Relaxed structures: Ge2Sb4Se3Te5

Sheets with different numbers of (100) layers were taken from layered Ge2Sb4Se3Te5, stacked as in the bulk. Indices refer to the conventional cell of the ordered crystal (Cm). Each sheet stands free in vacuum, and its atoms and in-plane lattice relaxed.

A sheet of Ge2Sb4Se3Te5 (Cm), 1 layer, relaxed in rev-vdW-DF2 (Quantum ESPRESSO):
14
Lattice="7.1546 0 0 0 4.1506 0 0 0 23.9407" pbc="T T F"
Te 7.145 0 6.44
Te 3.517 2.075 6.655
Sb 5.999 2.075 8.252
Sb 2.292 0 8.418
Te 4.763 0 10.241
Se 1.181 2.075 10.378
Sb 0.023 0 12.237
Sb 3.592 2.075 12.296
Se 5.977 2.075 13.781
Te 2.384 0 14.07
Ge 4.891 0 16.113
Ge 1.118 2.075 16.205
Se -0.001 0 17.436
Te 3.624 2.075 17.546
